Relaxed structures: Co2PtNi

The amount of Zn in Co2PtNi was varied, by putting it in place of one Pt atom in cells of 32 and 16 atoms. In each cell the atoms and the lattice relaxed.

Co2PtNi (Pmmm), spin-polarized, relaxed in rev-vdW-DF2 (VASP):
{"group": "Pmmm", "cell": {"a": 2.6, "b": 3.608, "c": 5.116}, "sites": [["Co", "2q", 0, 0, 0.27], ["Ni", "1h", 0.5, 0.5, 0.5], ["Pt", "1f", 0.5, 0.5, 0]]}

Zn substituting for Pt in Co2PtNi (Pmmm), 12.5% Zn, spin-polarized, relaxed in PBEsol (our DFT code):
{"group": "Fmmm", "cell": {"a": 10.157, "b": 10.239, "c": 14.37}, "sites": [["Co", "32p", 0.1342, 0.1252, 0.1249], ["Co", "32p", 0.1355, 0.1244, 0.3748], ["Ni", "8d", 0.25, 0, 0.25], ["Ni", "8e", 0.25, 0.25, 0], ["Ni", "8f", 0.25, 0.25, 0.25], ["Ni", "8g", 0.2495, 0, 0.5], ["Pt", "4a", 0, 0, 0], ["Pt", "8c", 0, 0.25, 0.25], ["Pt", "8h", 0, 0.2453, 0.5], ["Pt", "8i", 0, 0, 0.2509], ["Zn", "4b", 0, 0, 0.5]]}

Zn substituting for Pt in Co2PtNi (Pmmm), 25% Zn, spin-polarized, relaxed in PBEsol (our DFT code):
{"group": "Fmmm", "cell": {"a": 7.205, "b": 10.136, "c": 10.141}, "sites": [["Co", "32p", 0.2488, 0.1245, 0.135], ["Ni", "8c", 0, 0.25, 0.25], ["Ni", "8i", 0, 0, 0.2514], ["Pt", "4a", 0, 0, 0], ["Pt", "8h", 0, 0.2449, 0.5], ["Zn", "4b", 0, 0, 0.5]]}

Zn substituting for Pt in Co2PtNi (Pmmm), 25% Zn, spin-polarized, relaxed in rev-vdW-DF2 (VASP):
{"group": "Fmmm", "cell": {"a": 7.254, "b": 10.211, "c": 10.213}, "sites": [["Co", "32p", 0.2487, 0.1246, 0.1353], ["Ni", "8c", 0, 0.25, 0.25], ["Ni", "8i", 0, 0, 0.2514], ["Pt", "4a", 0, 0, 0], ["Pt", "8h", 0, 0.2448, 0.5], ["Zn", "4b", 0, 0, 0.5]]}
